Relaxed structures: CaIn2

Films of CaIn2 with (11-20) faces were cut to different thicknesses. Each has the bulk's composition, and bare surfaces. The in-plane lattice was held at the bulk's, and all atoms relaxed.

The (11-20) surface of CaIn2 (P63/mmc), 4.9 Å film, relaxed in r2SCAN (VASP):
12
Lattice="7.8115 0 0 0 8.4927 0 0 0 15.4375" pbc="T T F"
In 0.314 1.423 6.454
In 3.592 1.423 6.454
Ca 1.953 4.25 6.527
Ca 5.859 4.243 6.527
In 4.22 7.07 6.454
In 7.497 7.07 6.454
Ca 1.953 0.003 8.91
Ca 5.859 8.489 8.91
In 4.22 2.823 8.984
In 7.497 2.823 8.984
In 0.314 5.669 8.984
In 3.592 5.669 8.984

The (11-20) surface of CaIn2 (P63/mmc), 7.3 Å film, relaxed in r2SCAN (VASP) (doubtful: the cells may differ in a second way, such as a distortion that only some of them made, so their differences needn't come from the stated change):
18
Lattice="7.8115 0 0 0 8.4927 0 0 0 17.875" pbc="T T F"
In 0.469 1.44 6.304
In 3.437 1.44 6.304
In 4.374 7.053 6.304
In 7.343 7.053 6.304
Ca 5.859 3.926 6.446
Ca 1.953 4.567 6.446
Ca 5.859 0.385 8.937
In 0.429 2.797 8.937
In 3.477 2.797 8.937
In 4.334 5.696 8.937
In 7.383 5.696 8.937
Ca 1.953 8.108 8.937
Ca 5.859 3.926 11.429
Ca 1.953 4.567 11.429
In 0.469 1.44 11.571
In 3.437 1.44 11.571
In 4.374 7.053 11.571
In 7.343 7.053 11.571

The (11-20) surface of CaIn2 (P63/mmc), 9.7 Å film, relaxed in r2SCAN (VASP):
24
Lattice="7.8115 0 0 0 8.4927 0 0 0 20.3124" pbc="T T F"
In 0.341 1.434 6.283
In 3.565 1.434 6.283
In 4.247 7.058 6.283
In 7.471 7.058 6.283
Ca 5.859 4.161 6.38
Ca 1.953 4.332 6.38
Ca 1.953 0.017 8.903
In 4.227 2.802 8.883
In 7.49 2.802 8.883
In 0.321 5.69 8.883
In 3.585 5.69 8.883
Ca 5.859 8.475 8.903
In 0.321 1.444 11.43
In 3.585 1.444 11.43
Ca 5.859 4.229 11.41
Ca 1.953 4.264 11.41
In 4.227 7.049 11.43
In 7.49 7.049 11.43
Ca 1.953 0.086 13.932
Ca 5.859 8.407 13.932
In 4.247 2.812 14.03
In 7.471 2.812 14.03
In 0.341 5.681 14.03
In 3.565 5.681 14.03
